Computed properties of CaCdAs (C2/m)

CaCdAs was modelled from CaZnAs (C2/m) by replacing Zn by Cd.

Our DFT code relaxed the cell in HSE06, with our DFT code's soft PAW datasets, plane waves to 420 eV, Gaussian smearing of 0.02 eV. That geometry also served for SCAN (GPAW). A copy was also relaxed with r2SCAN (our DFT code) and the machine-learned potential SevenNet-l3i5+D3(BJ).

Computing times, on virtual CPUs of a shared AMD EPYC server
Method | k-points | One run
HSE06 (our DFT code) | 7×7×4 | 45 s on 4 CPUs
r2SCAN (our DFT code) | 7×7×4 | 51 s on 1 CPU
SCAN (GPAW) | 7×7×4 | not given
OFR2 (VASP) | 7×7×4 | not given
HISS (our DFT code) | 4×4×3 | 60 s on 1 CPU
SevenNet-l3i5+D3(BJ) | n/a | under 1 s on 1 CPU
One run is the wall time to compute the 6-atom cell from scratch, at fixed geometry with those k-points, plus any analysis of its bands, orbitals and charges, which differs between methods. Semilocal runs correct the energies, forces and stresses of HISS (our DFT code) for a coarse k-mesh, and a single run's time leaves them out.

{"space_group": "C2/m (No. 12)", "abc_angstrom": [10.255, 4.312, 7.196], "angles": [90, 101.36, 90], "sites": [["Ca", "4i", 0.12, 0, 0.3066], ["Cd", "4i", 0.3799, 0, 0.0658], ["As", "4i", 0.1777, 0, 0.7253]]}

At 0 K, PBEsol in our DFT code finds no imaginary vibration at the zone centre.

Property | HSE06 | r2SCAN | SevenNet-l3i5+D3(BJ) | SCAN
Band gap (eV) | 1.15 | 0.99 | n/a | 0.94
Formation energy (eV/atom) | −0.815 | −0.873 | −0.730 | n/a
Volume per atom (Å³) | 26.00 | 25.75 | 25.16 | n/a
Bulk modulus (GPa) | 48 | 49 | 48 | n/a
Harmonic-mean electron mass (m_e) | n/a | 0.291 | n/a | n/a
Harmonic-mean hole mass (m_e) | n/a | 0.58 | n/a | n/a
Shear modulus (GPa) | 26 | 26 | 19 | n/a
Debye temperature from elasticity (K) | 260 | 260 | 222 | n/a
Highest TO phonon at Γ (cm⁻¹) | n/a | n/a | 192 | n/a

In HSE06 the gap is indirect. All-electron LDA in the program FLEUR disagrees on the band gap, giving 0.58 eV.